Relaxed structures: MgGeO3

In MgGeO3, a fraction x of the Ge atoms was replaced by Si. Every composition used one cell of 10 atoms with 2 of these sites, and the atoms and the lattice relaxed.

Mg2SiGeO6 (Cm), relaxed in PBEsol (VASP):
{"group": "Cm", "cell": {"a": 12.635, "b": 2.966, "c": 5.697, "beta": 100.87}, "sites": [["Ge", "2a", 0.0934, 0, 0.796], ["Mg", "2a", 0.1619, 0.5, 0.3211], ["Mg", "2a", 0.3416, 0, 0.6836], ["O", "2a", 0.0116, 0.5, 0.7397], ["O", "2a", 0.1536, 0, 0.0905], ["O", "2a", 0.1734, 0, 0.5769], ["O", "2a", 0.3332, 0.5, 0.4148], ["O", "2a", 0.349, 0.5, 0.926], ["O", "2a", 0.4768, 0, 0.2474], ["Si", "2a", 0.4055, 0.5, 0.2041]]}
